Relaxed structures: TiSiC2

A uniaxial stress strained TiSiC2 along [0001]. Positive strain is tensile. Indices refer to the conventional cell of the ordered crystal (P3m1). The atoms and the rest of the lattice relaxed, so that the only stress is the imposed one.

TiSiC2 (P3m1), relaxed in PBEsol (VASP):
{"group": "P3m1", "cell": {"a": 3.241, "c": 5.057}, "sites": [["C", "1a", 0, 0, 0.3685], ["C", "1c", "2/3", "1/3", 0.901], ["Si", "1a", 0, 0, 0.9966], ["Ti", "1c", "2/3", "1/3", 0.484]]}

TiSiC2 (P3m1), relaxed in LDA (Quantum ESPRESSO):
{"group": "P3m1", "cell": {"a": 3.223, "c": 4.987}, "sites": [["C", "1a", 0, 0, 0.3699], ["C", "1c", "2/3", "1/3", 0.9025], ["Si", "1a", 0, 0, 0.9956], ["Ti", "1c", "2/3", "1/3", 0.4821]]}

TiSiC2 (P3m1), -2% uniaxial strain along [0001], relaxed in PBEsol (VASP):
{"group": "P3m1", "cell": {"a": 3.26, "c": 4.956}, "sites": [["C", "1a", 0, 0, 0.3729], ["C", "1c", "2/3", "1/3", 0.9037], ["Si", "1a", 0, 0, 0.9946], ["Ti", "1c", "2/3", "1/3", 0.4788]]}

TiSiC2 (P3m1), -2% uniaxial strain along [0001], relaxed in LDA (Quantum ESPRESSO):
{"group": "P3m1", "cell": {"a": 3.241, "c": 4.886}, "sites": [["C", "1a", 0, 0, 0.3744], ["C", "1c", "2/3", "1/3", 0.9054], ["Si", "1a", 0, 0, 0.9934], ["Ti", "1c", "2/3", "1/3", 0.4768]]}

TiSiC2 (P3m1), -1% uniaxial strain along [0001], relaxed in PBEsol (VASP):
{"group": "P3m1", "cell": {"a": 3.25, "c": 5.006}, "sites": [["C", "1a", 0, 0, 0.3706], ["C", "1c", "2/3", "1/3", 0.9022], ["Si", "1a", 0, 0, 0.9957], ["Ti", "1c", "2/3", "1/3", 0.4815]]}

TiSiC2 (P3m1), -1% uniaxial strain along [0001], relaxed in LDA (Quantum ESPRESSO):
{"group": "P3m1", "cell": {"a": 3.232, "c": 4.936}, "sites": [["C", "1a", 0, 0, 0.3721], ["C", "1c", "2/3", "1/3", 0.9039], ["Si", "1a", 0, 0, 0.9946], ["Ti", "1c", "2/3", "1/3", 0.4794]]}

TiSiC2 (P3m1), +1% uniaxial strain along [0001], relaxed in PBEsol (VASP):
{"group": "P3m1", "cell": {"a": 3.232, "c": 5.108}, "sites": [["C", "1a", 0, 0, 0.3664], ["C", "1c", "2/3", "1/3", 0.8998], ["Si", "1a", 0, 0, 0.9974], ["Ti", "1c", "2/3", "1/3", 0.4863]]}

TiSiC2 (P3m1), +1% uniaxial strain along [0001], relaxed in LDA (Quantum ESPRESSO):
{"group": "P3m1", "cell": {"a": 3.214, "c": 5.036}, "sites": [["C", "1a", 0, 0, 0.3678], ["C", "1c", "2/3", "1/3", 0.9012], ["Si", "1a", 0, 0, 0.9965], ["Ti", "1c", "2/3", "1/3", 0.4845]]}

TiSiC2 (P3m1), +2% uniaxial strain along [0001], relaxed in PBEsol (VASP):
{"group": "P3m1", "cell": {"a": 3.223, "c": 5.158}, "sites": [["C", "1a", 0, 0, 0.3645], ["C", "1c", "2/3", "1/3", 0.8988], ["Si", "1a", 0, 0, 0.9982], ["Ti", "1c", "2/3", "1/3", 0.4885]]}

TiSiC2 (P3m1), +2% uniaxial strain along [0001], relaxed in LDA (Quantum ESPRESSO):
{"group": "P3m1", "cell": {"a": 3.205, "c": 5.085}, "sites": [["C", "1a", 0, 0, 0.3658], ["C", "1c", "2/3", "1/3", 0.9001], ["Si", "1a", 0, 0, 0.9973], ["Ti", "1c", "2/3", "1/3", 0.4868]]}

TiSiC2 (P3m1), +2% uniaxial strain along [0001], other dimensions held, relaxed in PBEsol (VASP):
{"group": "P3m1", "cell": {"a": 3.241, "c": 5.158}, "sites": [["C", "1a", 0, 0, 0.3654], ["C", "1c", "2/3", "1/3", 0.899], ["Si", "1a", 0, 0, 0.9983], ["Ti", "1c", "2/3", "1/3", 0.4873]]}

TiSiC2 (P3m1), +2% uniaxial strain along [0001], other dimensions held, relaxed in LDA (Quantum ESPRESSO):
{"group": "P3m1", "cell": {"a": 3.223, "c": 5.085}, "sites": [["C", "1a", 0, 0, 0.3667], ["C", "1c", "2/3", "1/3", 0.9003], ["Si", "1a", 0, 0, 0.9974], ["Ti", "1c", "2/3", "1/3", 0.4856]]}
